Y10FeTl3 (P63/mmc)

The starting structure is that of Y10NiCd3 (P63/mmc), with Ni replaced by Fe, and Cd replaced by Tl.

Method
VASP relaxed the atoms and the lattice in PBE, with PBE PAW potentials (Fe_pv, Y_sv, Tl_d), a 520 eV cutoff, Gaussian smearing of 0.1 eV and 3×3×3 k-points along the computed cell's own vectors. The spins are collinear and spin–orbit coupling is left out, so no moment has an orbital part. An atom's moment is the part within a sphere round it, so the atoms' moments needn't add up to the cell's.

Computing times, on virtual CPUs of a shared Intel Xeon server
Method | k-points | Work | Runs | Total CPU time
PBE (VASP) | 3×3×3 | 1 cell of 28 atoms, relaxed | 3 | 4.1 h
A total includes any relaxation, mostly from another method's geometry, and further runs for band edges, spin states, other properties or references, whose cells and meshes can differ.

The PBE formation energy is against the pure elements, each relaxed by the same method, and has no fitted corrections. In a test on known compounds, such values lay typically 0.05 eV per atom from measured enthalpies, and over 0.18 in one case of ten. It doesn't show whether the crystal is stable against other compounds.

Structure
The crystal is hexagonal (P63/mmc). Its 28-atom cell in JSON:
{"lattice_angstrom": [[9.7896, 0.0, 0.0], [-4.8948, 8.478, 0.0], [0.0, 0.0, 9.6618]], "species": ["Fe", "Fe", "Y", "Y", "Y", "Y", "Y", "Y", "Y", "Y", "Y", "Y", "Y", "Y", "Y", "Y", "Y", "Y", "Y", "Y", "Y", "Y", "Tl", "Tl", "Tl", "Tl", "Tl", "Tl"], "fractional": [[0.6667, 0.3333, 0.75], [0.3333, 0.6667, 0.25], [0.0, 0.0, 0.0], [0.0, 0.0, 0.5], [0.4595, 0.919, 0.75], [0.081, 0.5405, 0.75], [0.4595, 0.5405, 0.75], [0.5405, 0.081, 0.25], [0.919, 0.4595, 0.25], [0.5405, 0.4595, 0.25], [0.7871, 0.5741, 0.9352], [0.4259, 0.2129, 0.9352], [0.7871, 0.2129, 0.9352], [0.2129, 0.4259, 0.0648], [0.5741, 0.7871, 0.0648], [0.2129, 0.7871, 0.0648], [0.2129, 0.4259, 0.4352], [0.5741, 0.7871, 0.4352], [0.2129, 0.7871, 0.4352], [0.7871, 0.5741, 0.5648], [0.4259, 0.2129, 0.5648], [0.7871, 0.2129, 0.5648], [0.1198, 0.2396, 0.75], [0.7604, 0.8802, 0.75], [0.1198, 0.8802, 0.75], [0.8802, 0.7604, 0.25], [0.2396, 0.1198, 0.25], [0.8802, 0.1198, 0.25]]}

Spin moments in μB, in the same order of atoms:
PBE: 0.00 0.00 0.00 0.00 0.00 0.00 0.00 0.00 0.00 0.00 0.00 0.00 0.00 0.00 0.00 0.00 0.00 0.00 0.00 0.00 0.00 0.00 0.00 0.00 0.00 0.00 0.00 0.00

Results
Property | Method and value
Net spin moment of the 28-atom cell | PBE gives 0.01 μB
Formation energy | PBE gives −0.235 eV/atom
Volume | PBE gives 28.64 Å³ per atom

In PBE the state given has no atom with a moment of 0.1 μB or more, and no gap or one of under 0.1 eV. Its spins started with sizes of 3 μB on Fe. The crystal was first relaxed from a start with parallel spins, and one other pattern of signs was then tried at that geometry. That ended with much the same moments as the first. An order that wasn't tried may lie lower. The relaxation kept the symmetry of the atoms and their starting spins. Any distortions of under 0.02 Å were then averaged out.